Relaxed structures: ZnTe

In ZnTe, a fraction x of the Te atoms was replaced by S. Every composition used one cell of 12 atoms with 6 of these sites, and the atoms and the lattice relaxed.

ZnTe (C2/m), relaxed in r2SCAN+D3(BJ):
{"group": "C2/m", "cell": {"a": 7.403, "b": 4.274, "c": 7.463, "beta": 109.29}, "sites": [["Te", "4i", 0.2454, 0.5, 0.2358], ["Zn", "4i", 0.1232, 0, 0.3695]]}

ZnTe (C2/m), relaxed in rVV10:
{"group": "C2/m", "cell": {"a": 7.546, "b": 4.357, "c": 7.451, "beta": 109.69}, "sites": [["Te", "4i", 0.2428, 0.5, 0.2278], ["Zn", "4i", 0.1213, 0, 0.3636]]}

ZnTe (C2/m), relaxed in HSE06+D3(BJ):
{"group": "C2/m", "cell": {"a": 7.36, "b": 4.25, "c": 7.17, "beta": 110.01}, "sites": [["Te", "4i", 0.2413, 0.5, 0.2242], ["Zn", "4i", 0.1216, 0, 0.3648]]}

Zn6Te5S (Cm), relaxed in r2SCAN+D3(BJ):
{"group": "Cm", "cell": {"a": 7.285, "b": 12.618, "c": 7.407, "beta": 109.22}, "sites": [["S", "2a", 0.2371, 0, 0.7131], ["Te", "2a", 0.241, 0.5, 0.2353], ["Te", "4b", 0.2472, 0.1672, 0.236], ["Te", "4b", 0.2578, 0.3331, 0.7723], ["Zn", "2a", 0.1196, 0, 0.3631], ["Zn", "2a", 0.3958, 0.5, 0.6392], ["Zn", "4b", 0.1265, 0.3328, 0.377], ["Zn", "4b", 0.3716, 0.1578, 0.6393]]}

Zn6Te5S (Cm), relaxed in rVV10:
{"group": "Cm", "cell": {"a": 7.419, "b": 12.853, "c": 7.404, "beta": 109.58}, "sites": [["S", "2a", 0.2385, 0, 0.7192], ["Te", "2a", 0.2387, 0.5, 0.2273], ["Te", "4b", 0.2453, 0.1668, 0.2285], ["Te", "4b", 0.2601, 0.3331, 0.7802], ["Zn", "2a", 0.118, 0, 0.3586], ["Zn", "2a", 0.397, 0.5, 0.6452], ["Zn", "4b", 0.1252, 0.3326, 0.3709], ["Zn", "4b", 0.3734, 0.1578, 0.6453]]}

Zn6Te5S (Cm), relaxed in HSE06+D3(BJ):
{"group": "Cm", "cell": {"a": 7.252, "b": 12.563, "c": 7.118, "beta": 109.92}, "sites": [["S", "2a", 0.2406, 0, 0.7255], ["Te", "2a", 0.237, 0.5, 0.2238], ["Te", "4b", 0.2438, 0.1664, 0.2246], ["Te", "4b", 0.2611, 0.3329, 0.7823], ["Zn", "2a", 0.1176, 0, 0.3596], ["Zn", "2a", 0.3972, 0.5, 0.6448], ["Zn", "4b", 0.1254, 0.3323, 0.3717], ["Zn", "4b", 0.3734, 0.1575, 0.6446]]}

Zn2TeS (P1), relaxed in r2SCAN+D3(BJ):
12
Lattice="-0.2121 -2.2739 6.8078 -6.101 3.5351 0.2498 -6.087 -3.5103 0.1672" pbc="T T T"
Te -4.222 -2.307 1.622
Te -8.292 -2.229 1.759
S -6.275 1.237 2.242
Zn -6.249 -3.557 2.634
Zn -4.299 0.105 2.567
Zn -8.192 0.117 2.866
Zn -4.213 -2.271 4.504
Zn -8.185 -2.412 4.635
Zn -6.06 1.268 4.721
S -4.099 0.014 5.031
S -6.141 -3.471 5.099
Te -8.173 0.011 5.669

Zn2TeS (P1), relaxed in rVV10:
12
Lattice="-0.2189 -2.306 6.8285 -6.2038 3.5947 0.2567 -6.1898 -3.5697 0.1672" pbc="T T T"
Te -4.308 -2.344 1.572
Te -8.439 -2.254 1.708
S -6.393 1.267 2.245
Zn -4.375 0.113 2.521
Zn -6.37 -3.601 2.614
Zn -8.349 0.121 2.842
Zn -4.268 -2.316 4.557
Zn -8.312 -2.448 4.713
Zn -6.162 1.285 4.775
S -4.161 0.012 5.058
S -6.235 -3.53 5.15
Te -8.301 0.009 5.758

Zn2TeS (P1), relaxed in HSE06+D3(BJ):
12
Lattice="-0.1745 -2.2756 6.5367 -6.0922 3.5278 0.2031 -6.0779 -3.5021 0.1307" pbc="T T T"
Te -4.187 -2.311 1.481
Te -8.243 -2.225 1.585
S -6.23 1.234 2.039
Zn -4.266 0.103 2.402
Zn -6.217 -3.556 2.476
Zn -8.145 0.122 2.675
Zn -4.203 -2.271 4.339
Zn -8.166 -2.413 4.44
Zn -6.036 1.266 4.534
S -6.131 -3.468 4.936
S -4.091 0.011 4.867
Te -8.152 0.01 5.449

ZnS (R-3m), relaxed in r2SCAN+D3(BJ):
{"group": "R-3m", "cell": {"a": 3.875, "c": 18.432}, "sites": [["S", "6c", 0, 0, 0.25], ["Zn", "6c", 0, 0, 0.3886]]}

ZnS (started in R-3m), relaxed in rVV10:
{"group": "C2/m", "cell": {"a": 6.811, "b": 3.932, "c": 6.623, "beta": 110.04}, "sites": [["S", "4i", 0.2487, 0.5, 0.2459], ["Zn", "4i", 0.1093, 0, 0.3279]]}

ZnS (started in R-3m), relaxed in HSE06+D3(BJ):
{"group": "C2/m", "cell": {"a": 6.716, "b": 3.877, "c": 6.405, "beta": 110.46}, "sites": [["S", "4i", 0.2484, 0.5, 0.2453], ["Zn", "4i", 0.1105, 0, 0.3315]]}
